Relaxed structures from a DFT study of Zr on In's site in ZnInGaO4 (R3m)

They can include metastable forms and reference structures, such as a clean host or a free molecule. Learned potentials proposed many of the starting structures, and made any amorphous part.

A periodic cell (Ga9In8O36Zn9Zr, charge +1), relaxed in r2SCAN:
63
Lattice="-4.966 -8.6013 0 4.966 -8.6013 0 -1.6553 -4.7785 8.5883" pbc="T T T"
Zn -3.312 -11.467 0.008
Zn -1.658 -8.604 0.008
O 0.015 -15.322 0.542
O -1.64 -12.419 0.53
O 1.655 -12.426 0.548
O 0.001 -9.576 0.53
O 3.344 -9.558 0.541
O -1.669 -6.68 0.537
O 1.651 -6.69 0.549
O -0.017 -3.818 0.537
O -3.348 -9.537 0.569
Ga 0.004 -15.266 2.484
O -1.65 -14.335 2.481
O 1.656 -14.335 2.518
Ga -1.646 -12.423 2.511
Ga 1.654 -12.423 2.511
O -3.306 -11.475 2.485
O 0.002 -11.47 2.519
O 3.31 -11.469 2.518
Ga -3.288 -9.57 2.498
Ga 0.003 -9.566 2.511
Ga 3.291 -9.574 2.484
O -1.647 -8.602 2.485
O 1.657 -8.607 2.481
Ga -1.66 -6.689 2.512
Ga 1.658 -6.692 2.517
O -0.002 -5.733 2.527
Ga -0.003 -3.819 2.512
O -0.002 -17.202 2.728
O -1.689 -18.166 4.465
O -3.288 -15.305 4.479
O -0.011 -15.259 4.465
O -4.956 -12.4 4.481
O -1.661 -12.433 4.471
O 1.655 -12.425 4.467
O -3.278 -9.576 4.466
O 0.004 -9.549 4.472
O -1.67 -6.711 4.481
Zr -0.002 -17.201 5.287
In 1.662 -14.316 5.539
In 0 -11.469 5.523
In 3.296 -11.484 5.539
In 0.003 -5.736 5.506
In -1.669 -14.314 5.571
In -3.296 -11.491 5.566
In -1.629 -8.602 5.567
In 1.629 -8.6 5.571
O -1.562 -16.301 6.539
O -4.969 -10.401 6.54
O -3.409 -7.698 6.54
O -3.331 -13.389 6.623
O 0.004 -13.385 6.603
O -1.659 -10.51 6.601
O 1.662 -10.514 6.604
O -0.002 -7.623 6.623
O -1.647 -4.783 6.581
Zn -1.642 -16.257 8.53
Zn -4.963 -10.496 8.529
Zn -3.325 -7.659 8.529
Zn -1.654 -4.781 8.521
Zn -0.001 -13.379 8.577
Zn -1.656 -10.515 8.576
Zn 1.651 -10.516 8.578

A periodic cell (Ga9In8O36Zn9Zr, charge +1), relaxed in r2SCAN:
63
Lattice="-4.966 -8.6013 0 4.966 -8.6013 0 -1.6553 -4.7785 8.5883" pbc="T T T"
Zn -0.01 -11.476 0.007
Zn -1.668 -8.601 0.003
Zn 1.642 -2.87 0.001
O -0.006 -15.297 0.539
O -1.667 -12.429 0.548
O -0.01 -9.561 0.547
O 3.307 -9.561 0.541
O 1.65 -12.431 0.558
O -3.331 -9.554 0.552
O -1.669 -6.686 0.561
O 1.643 -6.692 0.558
O -0.015 -3.826 0.56
Ga -0.008 -15.286 2.497
O -1.658 -14.34 2.519
O 1.643 -14.34 2.533
Ga -1.66 -12.425 2.519
Ga 1.645 -12.424 2.522
O -3.316 -11.466 2.522
O -0.008 -11.47 2.503
O 3.303 -11.464 2.529
Ga -3.315 -9.559 2.503
Ga -0.008 -9.563 2.518
Ga 3.299 -9.561 2.5
O -1.664 -8.605 2.519
O 1.651 -8.606 2.52
Ga -1.666 -6.693 2.531
Ga 1.649 -6.692 2.528
O -0.008 -5.735 2.545
Ga -0.007 -3.82 2.531
O -0.009 -17.201 2.558
O -1.643 -18.138 4.478
O -3.302 -15.299 4.498
O -0.015 -15.318 4.48
O -4.973 -12.4 4.5
O -1.66 -12.42 4.475
O 1.638 -12.416 4.474
O -0.009 -9.56 4.475
O -3.342 -9.541 4.481
O -1.682 -6.701 4.501
Zr -0.014 -17.197 5.489
In -1.677 -14.311 5.55
In 1.649 -14.311 5.539
In -3.305 -11.481 5.548
In -0.012 -11.464 5.545
In 3.286 -11.477 5.539
In -1.643 -8.604 5.55
In 1.623 -8.599 5.546
In -0.008 -5.731 5.544
O -1.598 -16.283 6.597
O -3.327 -13.375 6.62
O -0.012 -13.39 6.599
O -1.679 -10.502 6.606
O 1.655 -10.5 6.597
O -4.975 -10.426 6.592
O -3.394 -7.685 6.593
O -0.013 -7.637 6.618
O -1.667 -4.773 6.6
Zn -0.005 -19.116 8.582
Zn 1.647 -16.255 8.586
Zn -0.012 -13.381 8.575
Zn 3.302 -13.383 8.561
Zn -1.667 -10.516 8.584
Zn 1.64 -10.516 8.572

A periodic cell (Ga25In24O100Zn25Zr, charge +1), relaxed in r2SCAN:
175
Lattice="-8.2766 -4.7785 8.5883 0 9.557 8.5883 -8.2766 4.7785 -8.5883" pbc="T T T"
Ga -9.949 3.811 -6.084
Ga -6.601 3.811 -6.08
Ga -8.275 6.711 -6.083
O -8.276 4.778 -5.866
O -9.944 3.814 -4.106
O -6.607 3.815 -4.107
O -8.275 6.705 -4.107
Zr -8.276 4.779 -3.258
In -13.247 1.907 -3.043
In -9.945 1.886 -3.016
In -6.608 1.885 -3.013
In -3.304 1.907 -3.044
In -11.614 4.779 -3.014
In -4.937 4.78 -3.013
In -9.945 7.668 -3.013
In -6.605 7.669 -3.016
In -8.276 10.518 -3.043
O -11.58 2.87 -1.978
O -4.972 2.87 -1.978
O -8.275 2.981 -2.034
O -9.832 5.676 -2.031
O -6.719 5.676 -2.034
O -8.275 8.594 -1.978
Zn -11.59 2.864 -0.003
Zn -8.276 2.881 -0.036
Zn -4.961 2.864 -0.001
Zn -9.917 5.726 -0.033
Zn -6.633 5.727 -0.036
Zn -8.275 8.605 -0.003
O -9.923 1.915 0.541
O -6.628 1.915 0.541
O -11.579 4.782 0.541
O -4.972 4.782 0.541
O -9.931 7.637 0.541
O -6.62 7.637 0.541
O -13.248 1.908 0.559
O -3.303 1.907 0.559
O -8.275 4.778 0.554
O -8.276 10.519 0.559
Ga -11.583 -0.957 2.526
Ga -8.275 -0.957 2.523
Ga -4.967 -0.958 2.526
O -13.244 -0.003 2.514
O -9.932 0.002 2.504
O -6.617 0.002 2.503
O -3.305 -0.004 2.514
Ga -13.244 1.909 2.529
Ga -9.928 1.913 2.522
Ga -6.622 1.913 2.522
Ga -3.306 1.909 2.529
O -14.9 2.864 2.518
O -11.591 2.863 2.507
O -8.275 2.866 2.509
O -4.959 2.863 2.508
O -1.649 2.864 2.514
Ga -14.896 4.781 2.526
Ga -11.583 4.779 2.522
Ga -8.275 4.778 2.527
Ga -4.968 4.779 2.522
Ga -1.654 4.78 2.526
O -13.239 5.731 2.502
O -9.93 5.733 2.509
O -6.62 5.733 2.509
O -3.31 5.73 2.503
Ga -13.242 7.645 2.523
Ga -9.93 7.642 2.522
Ga -6.621 7.641 2.522
Ga -3.309 7.645 2.523
O -11.582 8.6 2.502
O -8.275 8.606 2.508
O -4.967 8.6 2.504
Ga -11.588 10.51 2.526
Ga -8.275 10.515 2.529
Ga -4.963 10.51 2.526
O -9.931 11.472 2.518
O -6.62 11.472 2.515
O -11.587 -0.955 4.48
O -8.275 -0.954 4.473
O -4.964 -0.955 4.48
O -13.26 1.901 4.493
O -9.934 1.909 4.476
O -6.616 1.909 4.476
O -3.29 1.9 4.492
O -14.896 4.778 4.48
O -11.59 4.776 4.477
O -8.276 4.778 4.478
O -4.961 4.775 4.476
O -1.655 4.776 4.48
O -13.24 7.644 4.473
O -9.931 7.649 4.476
O -6.621 7.649 4.476
O -3.312 7.643 4.473
O -11.586 10.512 4.479
O -8.276 10.533 4.493
O -4.966 10.512 4.479
In -8.276 -2.868 5.533
In -9.927 0 5.549
In -6.624 0 5.549
In -11.58 2.87 5.549
In -8.275 2.867 5.549
In -4.97 2.869 5.549
In -13.239 5.737 5.55
In -9.931 5.733 5.549
In -6.621 5.733 5.549
In -3.312 5.736 5.549
In -14.897 8.601 5.532
In -11.588 8.597 5.55
In -8.276 8.593 5.549
In -4.964 8.597 5.549
In -1.654 8.601 5.533
O -9.927 -1.916 6.609
O -6.624 -1.916 6.609
O -11.586 0.961 6.62
O -8.275 0.953 6.608
O -4.965 0.96 6.62
O -13.237 3.821 6.619
O -9.931 3.823 6.608
O -6.621 3.822 6.608
O -3.314 3.82 6.62
O -14.898 6.695 6.609
O -11.588 6.691 6.609
O -8.276 6.689 6.609
O -4.963 6.69 6.608
O -1.653 6.694 6.609
O -13.247 9.555 6.609
O -9.927 9.553 6.619
O -6.625 9.553 6.62
O -3.304 9.555 6.609
Zn -9.931 -1.915 8.573
Zn -6.62 -1.914 8.573
Zn -11.578 0.957 8.591
Zn -8.275 0.956 8.577
Zn -4.972 0.958 8.591
Zn -13.236 3.828 8.59
Zn -9.928 3.824 8.577
Zn -6.623 3.824 8.576
Zn -3.315 3.828 8.591
Zn -14.9 6.692 8.574
Zn -11.586 6.689 8.577
Zn -8.276 6.686 8.577
Zn -4.966 6.689 8.577
Zn -1.652 6.69 8.573
Zn -9.933 9.55 8.59
Zn -6.618 9.548 8.591
Zn -13.245 9.558 8.574
Zn -3.307 9.558 8.573
O -9.925 -0.011 9.146
O -6.626 -0.011 9.146
O -11.583 2.869 9.144
O -8.276 2.865 9.142
O -4.968 2.869 9.144
O -13.248 5.743 9.145
O -9.933 5.735 9.142
O -6.618 5.735 9.142
O -3.303 5.744 9.146
O -11.598 8.602 9.145
O -8.276 8.597 9.144
O -4.953 8.601 9.146
O -8.275 -2.903 9.157
O -14.928 8.619 9.159
O -1.623 8.618 9.157
O -8.275 0.953 11.098
Ga -8.275 2.867 11.108
O -9.93 3.822 11.095
O -6.619 3.822 11.095
Ga -9.93 5.733 11.108
Ga -6.62 5.733 11.108
O -11.588 6.69 11.098
O -8.275 6.689 11.095
O -4.962 6.69 11.098
O -8.276 2.863 13.059
O -9.934 5.735 13.059
O -6.617 5.736 13.059
O -8.275 4.778 15.17
Zn -8.275 4.778 17.112

A periodic cell (Ga9In8O36Zn9Zr, charge +1), relaxed in HSE06:
63
Lattice="-4.966 -8.6013 0 4.966 -8.6013 0 -1.6553 -4.7785 8.5883" pbc="T T T"
Zn -1.659 -8.6 0.002
Zn 1.652 -2.867 0.002
O 0.014 -15.317 0.544
O -1.642 -12.417 0.535
O 0 -9.575 0.535
O 3.339 -9.558 0.544
O -1.669 -6.679 0.542
O -0.017 -3.818 0.542
O 1.655 -12.425 0.556
O -3.344 -9.539 0.57
O 1.65 -6.688 0.555
Ga 0.005 -15.27 2.482
O -1.648 -14.336 2.49
O 1.655 -14.337 2.523
Ga -1.647 -12.424 2.513
Ga 1.655 -12.424 2.516
O -3.305 -11.474 2.492
O 0.002 -11.47 2.523
O 3.311 -11.468 2.522
Ga -3.29 -9.569 2.496
Ga 0.004 -9.565 2.513
Ga 3.295 -9.573 2.482
O -1.648 -8.604 2.492
O 1.66 -8.609 2.49
Ga -1.658 -6.69 2.514
Ga 1.659 -6.692 2.521
O 0 -5.734 2.531
Ga -0.002 -3.821 2.514
O -0.001 -17.203 2.722
O -1.669 -18.157 4.468
O -3.289 -15.304 4.484
O -0.009 -15.281 4.468
O -4.957 -12.403 4.484
O -1.66 -12.432 4.475
O 1.656 -12.425 4.474
O -3.298 -9.565 4.47
O 0.003 -9.55 4.475
O -1.67 -6.709 4.484
Zr -0.002 -17.202 5.303
In 1.66 -14.321 5.536
In 0 -11.469 5.524
In 3.3 -11.48 5.536
In 0.003 -5.736 5.507
In -1.666 -14.317 5.564
In -3.299 -11.488 5.56
In -1.632 -8.602 5.56
In 1.634 -8.601 5.565
O -1.558 -16.303 6.53
O -4.968 -10.396 6.531
O -3.412 -7.702 6.531
O -3.327 -13.387 6.609
O 0.004 -13.386 6.592
O -1.662 -10.509 6.589
O 1.663 -10.512 6.592
O -0.002 -7.628 6.609
O -1.65 -4.781 6.573
Zn -1.64 -16.257 8.532
Zn -4.962 -10.493 8.531
Zn -3.327 -7.661 8.531
Zn -1.654 -4.78 8.522
Zn -0.005 -13.376 8.574
Zn -1.658 -10.513 8.572
Zn 1.648 -10.513 8.574

A periodic cell (Ga9In8O36Zn9Zr, net moment 1 μB), relaxed in HSE06:
63
Lattice="-4.966 -8.6013 0 4.966 -8.6013 0 -1.6553 -4.7785 8.5883" pbc="T T T"
Zn -1.662 -8.6 0.007
Zn 1.65 -2.863 0.006
O 0.016 -15.322 0.541
O -1.641 -12.414 0.531
O -0.002 -9.577 0.53
O 3.344 -9.557 0.542
O -1.673 -6.675 0.541
O -0.022 -3.816 0.541
O 1.654 -12.425 0.558
O -3.351 -9.535 0.57
O 1.645 -6.686 0.555
Ga 0.003 -15.264 2.482
O -1.651 -14.333 2.477
O 1.65 -14.333 2.529
Ga -1.648 -12.422 2.514
Ga 1.65 -12.421 2.519
O -3.308 -11.472 2.483
O -0.002 -11.467 2.529
O 3.306 -11.465 2.526
Ga -3.289 -9.569 2.496
Ga 0.002 -9.564 2.514
Ga 3.289 -9.573 2.483
O -1.65 -8.601 2.482
O 1.655 -8.606 2.48
Ga -1.664 -6.687 2.516
Ga 1.656 -6.69 2.523
O -0.005 -5.731 2.536
Ga -0.007 -3.816 2.516
O -0.003 -17.2 2.742
O -1.686 -18.159 4.467
O -3.288 -15.304 4.486
O -0.015 -15.265 4.466
O -4.958 -12.398 4.486
O -1.664 -12.431 4.476
O 1.652 -12.422 4.475
O -3.285 -9.571 4.466
O 0.001 -9.546 4.476
O -1.674 -6.711 4.486
Zr -0.002 -17.202 5.288
In 1.656 -14.315 5.542
In -0.001 -11.467 5.529
In 3.293 -11.479 5.543
In 0.002 -5.735 5.509
In -1.668 -14.313 5.579
In -3.299 -11.487 5.572
In -1.632 -8.603 5.572
In 1.629 -8.602 5.577
O -1.558 -16.303 6.532
O -4.971 -10.394 6.532
O -3.415 -7.7 6.531
O -3.33 -13.386 6.616
O 0.003 -13.384 6.598
O -1.661 -10.509 6.595
O 1.661 -10.512 6.599
O -0.004 -7.625 6.616
O -1.649 -4.782 6.569
Zn 0 -19.091 8.526
Zn -1.638 -16.258 8.527
Zn 1.634 -16.26 8.526
Zn -1.654 -4.781 8.512
Zn -0.004 -13.375 8.578
Zn -1.66 -10.511 8.575
Zn 1.647 -10.513 8.579

A periodic cell (Ga9In8O36Zn9Zr, charge +1), relaxed in DD-RSH-CAM:
63
Lattice="-4.966 -8.6013 0 4.966 -8.6013 0 -1.6553 -4.7785 8.5883" pbc="T T T"
Zn -1.658 -8.599 0.005
Zn 1.651 -2.867 0.005
O -1.642 -12.418 0.545
O 0 -9.573 0.545
O 0.013 -15.317 0.556
O 1.656 -12.426 0.566
O 3.339 -9.557 0.556
O -3.342 -9.54 0.579
O -1.667 -6.68 0.554
O 1.65 -6.688 0.565
O -0.015 -3.82 0.554
Ga 0.005 -15.272 2.488
O -1.646 -14.336 2.491
O 1.653 -14.337 2.523
Ga -1.647 -12.424 2.515
Ga 1.655 -12.424 2.52
O -3.305 -11.472 2.493
O 0.002 -11.47 2.522
O 3.31 -11.467 2.523
Ga -3.292 -9.568 2.5
Ga 0.004 -9.565 2.515
Ga 3.296 -9.572 2.488
O -1.649 -8.605 2.493
O 1.66 -8.61 2.492
Ga -1.658 -6.69 2.518
Ga 1.659 -6.692 2.523
O 0 -5.734 2.528
Ga -0.002 -3.821 2.518
O -0.001 -17.203 2.712
O -1.66 -18.153 4.47
O -3.293 -15.303 4.481
O -0.008 -15.29 4.47
O -4.959 -12.406 4.482
O -1.659 -12.43 4.473
O 1.654 -12.424 4.473
O -3.307 -9.56 4.47
O 0.003 -9.552 4.473
O -1.668 -6.707 4.482
Zr -0.002 -17.202 5.317
In 1.66 -14.32 5.527
In -3.299 -11.489 5.549
In -0.001 -11.468 5.52
In 3.299 -11.481 5.527
In -1.632 -8.602 5.549
In 0.003 -5.737 5.505
In -1.667 -14.316 5.553
In 1.633 -8.601 5.553
O -1.565 -16.299 6.521
O -4.968 -10.404 6.523
O -3.406 -7.699 6.523
O -3.323 -13.385 6.596
O 0.002 -13.387 6.579
O -1.663 -10.508 6.576
O 1.663 -10.511 6.579
O -0.002 -7.632 6.596
O -1.652 -4.78 6.563
Zn -1.64 -16.257 8.541
Zn -4.961 -10.494 8.541
Zn -3.325 -7.661 8.541
Zn -1.653 -4.781 8.524
Zn -0.004 -13.376 8.577
Zn -1.658 -10.513 8.574
Zn 1.649 -10.513 8.577

A periodic cell (Ga9In8O36Zn9Zr, net moment 1 μB), relaxed in DD-RSH-CAM:
63
Lattice="-4.966 -8.6013 0 4.966 -8.6013 0 -1.6553 -4.7785 8.5883" pbc="T T T"
Zn -1.661 -8.598 0.009
Zn 1.649 -2.864 0.008
O -1.642 -12.415 0.543
O -0.001 -9.575 0.543
O 0.014 -15.319 0.557
O 1.654 -12.425 0.567
O 3.34 -9.557 0.557
O -3.348 -9.537 0.581
O -1.671 -6.676 0.553
O 1.647 -6.686 0.564
O -0.02 -3.818 0.553
Ga 0.002 -15.267 2.49
O -1.65 -14.333 2.483
O 1.648 -14.333 2.526
Ga -1.65 -12.421 2.516
Ga 1.651 -12.421 2.522
O -3.308 -11.469 2.487
O -0.002 -11.467 2.524
O 3.305 -11.463 2.524
Ga -3.294 -9.567 2.501
Ga 0 -9.563 2.516
Ga 3.29 -9.571 2.49
O -1.653 -8.603 2.486
O 1.656 -8.607 2.485
Ga -1.663 -6.687 2.519
Ga 1.655 -6.69 2.524
O -0.005 -5.731 2.529
Ga -0.006 -3.818 2.519
O -0.004 -17.2 2.727
O -1.671 -18.154 4.471
O -3.293 -15.302 4.481
O -0.013 -15.28 4.471
O -4.959 -12.402 4.482
O -1.663 -12.431 4.474
O 1.651 -12.422 4.475
O -3.301 -9.563 4.469
O 0.001 -9.548 4.474
O -1.671 -6.708 4.482
Zr -0.003 -17.201 5.303
In 1.66 -14.32 5.533
In -0.003 -11.466 5.526
In 3.299 -11.48 5.535
In 0.001 -5.735 5.508
In -1.67 -14.315 5.566
In -3.302 -11.489 5.559
In -1.633 -8.598 5.559
In 1.631 -8.599 5.565
O -1.561 -16.301 6.522
O -4.968 -10.396 6.523
O -3.413 -7.701 6.523
O -3.325 -13.385 6.603
O 0.003 -13.388 6.583
O -1.665 -10.507 6.579
O 1.664 -10.511 6.583
O -0.003 -7.63 6.602
O -1.652 -4.78 6.564
Zn 0.001 -19.092 8.536
Zn -1.64 -16.257 8.535
Zn 1.636 -16.26 8.536
Zn -1.655 -4.78 8.519
Zn -0.005 -13.374 8.579
Zn -1.66 -10.511 8.573
Zn 1.647 -10.512 8.58
